Relaxed structures: Mo2Co2Ni3Si8

In Mo2Co2Ni3Si8, one Si atom in 24 (site 6 of 8) was replaced by Ge or As. All runs used one cell of 45 atoms, in which the atoms and the lattice relaxed.

Mo2Co2Ni3Si8 (R3m), relaxed in r2SCAN:
{"group": "R3m", "cell": {"a": 3.771, "c": 48.817}, "sites": [["Co", "3a", 0, 0, 0.0003], ["Co", "3a", 0, 0, 0.7996], ["Mo", "3a", 0, 0, 0.2501], ["Mo", "3a", 0, 0, 0.4495], ["Ni", "3a", 0, 0, 0.1975], ["Ni", "3a", 0, 0, 0.3982], ["Ni", "3a", 0, 0, 0.6048], ["Si", "3a", 0, 0, 0.0466], ["Si", "3a", 0, 0, 0.1501], ["Si", "3a", 0, 0, 0.3496], ["Si", "3a", 0, 0, 0.5518], ["Si", "3a", 0, 0, 0.6523], ["Si", "3a", 0, 0, 0.7491], ["Si", "3a", 0, 0, 0.8476], ["Si", "3a", 0, 0, 0.9527]]}

Mo2Co2Ni3Si8 (R3m), relaxed in PBEsol:
{"group": "R3m", "cell": {"a": 3.763, "c": 48.756}, "sites": [["Co", "3a", 0, 0, 0.0002], ["Co", "3a", 0, 0, 0.7998], ["Mo", "3a", 0, 0, 0.25], ["Mo", "3a", 0, 0, 0.4495], ["Ni", "3a", 0, 0, 0.1976], ["Ni", "3a", 0, 0, 0.3982], ["Ni", "3a", 0, 0, 0.6047], ["Si", "3a", 0, 0, 0.0467], ["Si", "3a", 0, 0, 0.15], ["Si", "3a", 0, 0, 0.3496], ["Si", "3a", 0, 0, 0.552], ["Si", "3a", 0, 0, 0.6522], ["Si", "3a", 0, 0, 0.7495], ["Si", "3a", 0, 0, 0.8477], ["Si", "3a", 0, 0, 0.9524]]}

Mo2Co2Ni3Si8 (started in R3m), relaxed in HSE06:
{"group": "Cm", "cell": {"a": 6.497, "b": 3.751, "c": 16.413, "beta": 97.58}, "sites": [["Co", "2a", 0.0003, 0, 0.0007], ["Co", "2a", 0.2998, 0.5, 0.3994], ["Mo", "2a", 0.2502, 0, 0.7504], ["Mo", "2a", 0.4495, 0, 0.3484], ["Ni", "2a", 0.1052, 0.5, 0.8156], ["Ni", "2a", 0.1972, 0, 0.5919], ["Ni", "2a", 0.3981, 0, 0.1942], ["Si", "2a", 0.0465, 0, 0.1393], ["Si", "2a", 0.0521, 0.5, 0.6566], ["Si", "2a", 0.1498, 0, 0.4495], ["Si", "2a", 0.1523, 0.5, 0.9569], ["Si", "2a", 0.2495, 0.5, 0.2483], ["Si", "2a", 0.3473, 0.5, 0.542], ["Si", "2a", 0.3496, 0, 0.0486], ["Si", "2a", 0.4527, 0.5, 0.8579]]}

Mo2Co2Ni3Si8 (started in R3m), relaxed in HISS:
{"group": "Cm", "cell": {"a": 6.457, "b": 3.728, "c": 16.358, "beta": 97.57}, "sites": [["Co", "2a", 0.0006, 0, 0.0013], ["Co", "2a", 0.2995, 0.5, 0.3998], ["Mo", "2a", 0.2502, 0, 0.7506], ["Mo", "2a", 0.4493, 0, 0.348], ["Ni", "2a", 0.1055, 0.5, 0.8162], ["Ni", "2a", 0.197, 0, 0.5915], ["Ni", "2a", 0.3982, 0, 0.1941], ["Si", "2a", 0.0465, 0, 0.1392], ["Si", "2a", 0.0519, 0.5, 0.656], ["Si", "2a", 0.1497, 0, 0.4497], ["Si", "2a", 0.1525, 0.5, 0.9572], ["Si", "2a", 0.2493, 0.5, 0.2473], ["Si", "2a", 0.347, 0.5, 0.5417], ["Si", "2a", 0.3497, 0, 0.0486], ["Si", "2a", 0.4531, 0.5, 0.8589]]}

Ge substituting for Si (site 6 of 8) in Mo2Co2Ni3Si8 (R3m), 1 in 24, relaxed in r2SCAN:
45
Lattice="0 -6.5362 0 -5.6606 -3.2681 0 1.887 -1.0894 -16.3091" pbc="T T T"
Si -3.773 -8.715 -15.622
Si -1.887 -5.447 -15.622
Si 0 -2.179 -15.612
Si -1.879 -7.63 -14.007
Si -3.782 -4.362 -14.006
Si 0 -4.348 -14.007
Ni -3.774 -8.715 -13.318
Ni -1.887 -5.447 -13.318
Ni 0 -2.179 -13.288
Mo -3.745 -6.553 -12.248
Mo 0 -6.503 -12.248
Mo -1.916 -3.285 -12.248
Si -3.774 -8.715 -10.701
Si -1.887 -5.447 -10.701
Ge 0 -2.179 -10.705
Ni -3.752 -6.549 -9.644
Ni 0 -6.512 -9.644
Ni -1.908 -3.28 -9.644
Si -1.892 -7.623 -8.831
Si -3.769 -4.355 -8.831
Si 0 -4.363 -8.831
Si -3.774 -6.536 -7.332
Si 0 -6.536 -7.332
Si -1.887 -3.268 -7.332
Co -1.887 -7.626 -6.495
Co -3.774 -4.358 -6.495
Co 0 -4.357 -6.495
Mo -3.774 -8.715 -5.677
Mo -1.887 -5.447 -5.677
Mo 0 -2.179 -5.677
Si -1.887 -7.626 -4.027
Si -3.773 -4.357 -4.028
Si 0 -4.358 -4.028
Ni -3.774 -8.715 -3.171
Ni -1.887 -5.446 -3.171
Ni 0.001 -2.179 -3.172
Si -3.773 -6.537 -2.281
Si 0 -6.537 -2.281
Si -1.887 -3.268 -2.281
Si -3.774 -8.715 -0.798
Si -1.887 -5.446 -0.798
Si 0.001 -2.179 -0.798
Co -3.772 -6.537 -0.023
Co -0.002 -6.537 -0.023
Co -1.887 -3.266 -0.023

Ge substituting for Si (site 6 of 8) in Mo2Co2Ni3Si8 (R3m), 1 in 24, relaxed in PBEsol:
45
Lattice="0 -6.5237 0 -5.6497 -3.2618 0 1.8833 -1.0873 -16.2847" pbc="T T T"
Si -3.766 -8.698 -15.593
Si -1.883 -5.436 -15.593
Si 0 -2.175 -15.584
Si -1.876 -7.615 -13.965
Si -3.774 -4.354 -13.965
Si 0 -4.34 -13.965
Ni -3.766 -8.698 -13.291
Ni -1.883 -5.436 -13.291
Ni 0 -2.175 -13.266
Mo -3.741 -6.538 -12.223
Mo 0 -6.494 -12.223
Mo -1.909 -3.277 -12.223
Si -3.766 -8.698 -10.691
Si -1.883 -5.437 -10.691
Ge 0 -2.175 -10.694
Ni -3.745 -6.536 -9.637
Ni 0 -6.499 -9.637
Ni -1.905 -3.274 -9.637
Si -1.886 -7.609 -8.825
Si 0 -4.353 -8.824
Si -3.763 -4.347 -8.824
Si -3.766 -6.524 -7.315
Si 0 -6.523 -7.315
Si -1.884 -3.262 -7.315
Co -1.883 -7.611 -6.491
Co -3.767 -4.349 -6.491
Co 0 -4.349 -6.491
Mo -3.766 -8.698 -5.668
Mo -1.883 -5.437 -5.668
Mo 0 -2.175 -5.669
Si -1.883 -7.611 -4.043
Si -3.766 -4.349 -4.044
Si 0 -4.349 -4.044
Ni -3.767 -8.699 -3.166
Ni -1.883 -5.436 -3.166
Ni 0.001 -2.175 -3.167
Si -3.766 -6.524 -2.283
Si 0 -6.524 -2.283
Si -1.883 -3.261 -2.283
Si -3.767 -8.698 -0.798
Si -1.883 -5.436 -0.798
Si 0 -2.175 -0.798
Co -3.765 -6.524 -0.014
Co -0.001 -6.525 -0.014
Co -1.883 -3.26 -0.014

Ge substituting for Si (site 6 of 8) in Mo2Co2Ni3Si8 (R3m), 1 in 24, relaxed in HSE06:
45
Lattice="-0.0001 -6.5012 -0.0001 -5.6302 -3.2507 0.0001 1.8771 -1.0837 -16.3146" pbc="T T T"
Si -3.753 -8.669 -15.63
Si -1.876 -5.418 -15.63
Si 0 -2.167 -15.607
Si -1.866 -7.591 -14.005
Si -3.765 -4.341 -14.004
Si 0 -4.321 -14.004
Ni -3.754 -8.668 -13.352
Ni -1.877 -5.417 -13.352
Ni 0 -2.167 -13.289
Mo -3.716 -6.523 -12.25
Mo 0 -6.458 -12.25
Mo -1.914 -3.272 -12.25
Si -3.753 -8.669 -10.722
Si -1.876 -5.418 -10.722
Ge 0 -2.167 -10.721
Ni -3.732 -6.514 -9.638
Ni 0 -6.478 -9.638
Ni -1.897 -3.263 -9.638
Si -1.881 -7.582 -8.822
Si -3.748 -4.332 -8.823
Si 0.001 -4.34 -8.823
Si -3.753 -6.502 -7.324
Si 0.001 -6.501 -7.324
Si -1.876 -3.251 -7.324
Co -1.875 -7.586 -6.504
Co -3.753 -4.335 -6.505
Co 0.001 -4.334 -6.505
Mo -3.753 -8.669 -5.676
Mo -1.876 -5.418 -5.676
Mo 0 -2.167 -5.677
Si -1.878 -7.584 -4.044
Si -3.752 -4.333 -4.048
Si 0 -4.336 -4.048
Ni -3.755 -8.669 -3.168
Ni -1.877 -5.416 -3.168
Ni 0.002 -2.168 -3.171
Si -3.753 -6.502 -2.274
Si -0.001 -6.502 -2.274
Si -1.876 -3.249 -2.274
Si -3.755 -8.669 -0.797
Si -1.877 -5.416 -0.797
Si 0.001 -2.168 -0.798
Co -3.75 -6.504 -0.02
Co -0.004 -6.504 -0.02
Co -1.877 -3.246 -0.02

Ge substituting for Si (site 6 of 8) in Mo2Co2Ni3Si8 (R3m), 1 in 24, relaxed in HISS:
45
Lattice="-0.0021 -6.4604 -0.0021 -5.5938 -3.232 0.0021 1.873 -1.0814 -16.271" pbc="T T T"
Si -3.727 -8.618 -15.599
Si -1.861 -5.387 -15.599
Si 0.004 -2.156 -15.557
Si -1.848 -7.549 -13.986
Si -3.741 -4.319 -13.984
Si 0.003 -4.292 -13.986
Ni -3.727 -8.618 -13.345
Ni -1.861 -5.387 -13.345
Ni 0.004 -2.156 -13.237
Mo -3.673 -6.495 -12.215
Mo 0.004 -6.405 -12.217
Mo -1.91 -3.264 -12.215
Si -3.724 -8.619 -10.68
Si -1.859 -5.388 -10.68
Ge 0.006 -2.158 -10.689
Ni -3.704 -6.477 -9.601
Ni 0.007 -6.446 -9.604
Ni -1.874 -3.246 -9.601
Si -1.862 -7.541 -8.793
Si -3.712 -4.311 -8.79
Si 0.01 -4.321 -8.792
Si -3.717 -6.47 -7.309
Si 0.013 -6.469 -7.31
Si -1.85 -3.24 -7.308
Co -1.843 -7.551 -6.489
Co -3.708 -4.323 -6.486
Co 0.022 -4.319 -6.488
Mo -3.725 -8.615 -5.654
Mo -1.863 -5.39 -5.654
Mo 0.006 -2.157 -5.656
Si -1.879 -7.531 -4.015
Si -3.734 -4.302 -4.019
Si -0.008 -4.306 -4.021
Ni -3.738 -8.615 -3.156
Ni -1.869 -5.378 -3.156
Ni -0.004 -2.151 -3.166
Si -3.734 -6.46 -2.266
Si -0.008 -6.46 -2.269
Si -1.869 -3.226 -2.267
Si -3.739 -8.613 -0.797
Si -1.871 -5.378 -0.797
Si -0.003 -2.152 -0.799
Co -3.728 -6.463 -0.031
Co -0.015 -6.463 -0.034
Co -1.87 -3.218 -0.032

As substituting for Si (site 6 of 8) in Mo2Co2Ni3Si8 (R3m), 1 in 24, relaxed in r2SCAN:
45
Lattice="0 -6.5207 0 -5.6471 -3.2603 0 1.8825 -1.0868 -16.4106" pbc="T T T"
Si -3.765 -8.694 -15.713
Si -1.882 -5.434 -15.713
Si 0 -2.174 -15.739
Si -1.885 -7.606 -14.113
Si 0 -4.351 -14.113
Si -3.762 -4.345 -14.113
Ni 0 -2.174 -13.468
Ni -3.765 -8.694 -13.395
Ni -1.882 -5.434 -13.395
Mo -3.757 -6.525 -12.315
Mo 0 -6.511 -12.315
Mo -1.891 -3.265 -12.315
As 0 -2.174 -10.876
Si -3.765 -8.694 -10.773
Si -1.882 -5.434 -10.773
Ni -3.765 -6.521 -9.684
Ni 0 -6.521 -9.684
Ni -1.882 -3.261 -9.684
Si -1.911 -7.591 -8.847
Si 0 -4.381 -8.847
Si -3.736 -4.33 -8.847
Si -3.775 -6.515 -7.366
Si 0 -6.533 -7.366
Si -1.872 -3.254 -7.366
Co -1.888 -7.604 -6.531
Co 0 -4.354 -6.531
Co -3.759 -4.344 -6.531
Mo -3.765 -8.694 -5.697
Mo -1.882 -5.434 -5.697
Mo 0 -2.174 -5.697
Si -1.881 -7.608 -4.054
Si -3.766 -4.348 -4.052
Si 0 -4.346 -4.052
Ni -3.763 -8.694 -3.187
Ni -1.882 -5.435 -3.187
Ni -0.001 -2.173 -3.183
Si -3.766 -6.52 -2.291
Si 0.001 -6.52 -2.291
Si -1.883 -3.262 -2.291
Si -3.763 -8.694 -0.813
Si -1.882 -5.435 -0.813
Si -0.001 -2.173 -0.812
Co -5.643 -9.778 -0.032
Co -3.769 -6.518 -0.032
Co -1.882 -3.266 -0.032

As substituting for Si (site 6 of 8) in Mo2Co2Ni3Si8 (R3m), 1 in 24, relaxed in PBEsol:
45
Lattice="0.0001 -6.5106 0 -5.6384 -3.2552 0 1.8795 -1.0851 -16.3627" pbc="T T T"
Si -3.759 -8.681 -15.66
Si -1.879 -5.425 -15.66
Si 0 -2.17 -15.695
Si -1.885 -7.592 -14.047
Si -3.753 -4.337 -14.048
Si 0 -4.347 -14.048
Ni 0 -2.17 -13.432
Ni -3.759 -8.681 -13.342
Ni -1.879 -5.425 -13.342
Mo -3.759 -6.51 -12.273
Mo 0 -6.511 -12.273
Mo -1.879 -3.255 -12.273
As 0 -2.17 -10.832
Si -3.759 -8.681 -10.747
Si -1.879 -5.426 -10.747
Ni -3.757 -6.512 -9.666
Ni 0 -6.508 -9.666
Ni -1.881 -3.257 -9.666
Si -1.904 -7.581 -8.833
Si 0 -4.37 -8.833
Si -3.734 -4.326 -8.833
Si -3.768 -6.505 -7.338
Si 0 -6.521 -7.338
Si -1.87 -3.25 -7.338
Co -1.884 -7.593 -6.519
Co -3.754 -4.337 -6.518
Co 0 -4.346 -6.518
Mo -3.759 -8.681 -5.682
Mo -1.879 -5.426 -5.682
Mo 0 -2.17 -5.683
Si -1.879 -7.596 -4.064
Si -3.76 -4.341 -4.062
Si 0 -4.339 -4.062
Ni -3.757 -8.68 -3.178
Ni -1.88 -5.427 -3.178
Ni -0.002 -2.169 -3.176
Si -3.76 -6.51 -2.292
Si 0.001 -6.509 -2.292
Si -1.88 -3.257 -2.292
Si -3.758 -8.68 -0.809
Si -1.879 -5.427 -0.809
Si -0.001 -2.17 -0.809
Co -5.633 -9.763 -0.021
Co -3.764 -6.507 -0.021
Co -1.88 -3.262 -0.021

As substituting for Si (site 6 of 8) in Mo2Co2Ni3Si8 (R3m), 1 in 24, relaxed in HSE06:
45
Lattice="0.0001 -6.4798 0.0001 -5.6117 -3.2398 -0.0001 1.8703 -1.0798 -16.4296" pbc="T T T"
Si 0 -2.16 -15.753
Si -3.741 -8.639 -15.733
Si -1.871 -5.4 -15.733
Si -1.873 -7.558 -14.125
Si -3.739 -4.318 -14.125
Si -0.001 -4.322 -14.125
Ni 0 -2.16 -13.487
Ni -3.742 -8.639 -13.434
Ni -1.871 -5.4 -13.434
Mo -3.732 -6.485 -12.329
Mo 0 -6.469 -12.329
Mo -1.88 -3.245 -12.329
As 0 -2.16 -10.888
Si -3.741 -8.64 -10.798
Si -1.87 -5.4 -10.798
Ni -3.748 -6.476 -9.691
Ni 0 -6.488 -9.691
Ni -1.863 -3.236 -9.691
Si -1.903 -7.541 -8.843
Si 0 -4.357 -8.843
Si -3.709 -4.301 -8.843
Si -3.753 -6.473 -7.361
Si 0 -6.493 -7.361
Si -1.859 -3.233 -7.361
Co -1.879 -7.555 -6.56
Co -3.733 -4.315 -6.559
Co 0 -4.329 -6.559
Mo -3.741 -8.64 -5.697
Mo -1.87 -5.4 -5.697
Mo 0 -2.16 -5.695
Si -1.868 -7.561 -4.084
Si -3.743 -4.321 -4.082
Si 0 -4.317 -4.082
Ni -3.74 -8.639 -3.182
Ni -1.871 -5.401 -3.182
Ni -0.001 -2.159 -3.176
Si -3.741 -6.48 -2.283
Si 0.001 -6.479 -2.283
Si -1.871 -3.241 -2.283
Si -3.74 -8.639 -0.812
Si -1.871 -5.401 -0.812
Si -0.001 -2.159 -0.811
Co -3.744 -6.478 -0.026
Co 0.003 -6.477 -0.026
Co -1.871 -3.244 -0.026

As substituting for Si (site 6 of 8) in Mo2Co2Ni3Si8 (R3m), 1 in 24, relaxed in HISS:
45
Lattice="0 -6.4363 -0.0001 -5.574 -3.2182 0.0001 1.8585 -1.073 -16.4054" pbc="T T T"
Si -3.715 -8.582 -15.718
Si -1.858 -5.364 -15.718
Si 0.001 -2.146 -15.717
Si -1.855 -7.511 -14.128
Si -3.719 -4.293 -14.128
Si 0 -4.287 -14.128
Ni -3.716 -8.581 -13.441
Ni -1.858 -5.364 -13.441
Ni 0 -2.145 -13.439
Mo -3.69 -6.452 -12.309
Mo 0 -6.406 -12.309
Mo -1.884 -3.233 -12.309
As 0 -2.146 -10.877
Si -3.716 -8.582 -10.764
Si -1.857 -5.364 -10.764
Ni 0 -6.456 -9.669
Ni -3.732 -6.427 -9.67
Ni -1.841 -3.209 -9.669
Si -1.897 -7.486 -8.821
Si -3.676 -4.268 -8.821
Si 0 -4.337 -8.821
Si 0 -6.453 -7.355
Si -3.73 -6.428 -7.355
Si -1.844 -3.21 -7.355
Co -1.868 -7.503 -6.557
Co -3.706 -4.285 -6.556
Co 0 -4.303 -6.556
Mo -3.715 -8.582 -5.683
Mo -1.858 -5.364 -5.683
Mo 0 -2.146 -5.679
Si -1.855 -7.511 -4.062
Si -3.719 -4.292 -4.062
Si 0 -4.288 -4.062
Ni -3.716 -8.582 -3.174
Ni -1.858 -5.363 -3.174
Ni 0 -2.146 -3.167
Si -3.715 -6.437 -2.274
Si 0 -6.436 -2.275
Si -1.859 -3.219 -2.274
Si -3.716 -8.582 -0.817
Si -1.858 -5.363 -0.817
Si 0 -2.146 -0.815
Co -3.715 -6.437 -0.035
Co 0 -6.436 -0.035
Co -1.858 -3.218 -0.035
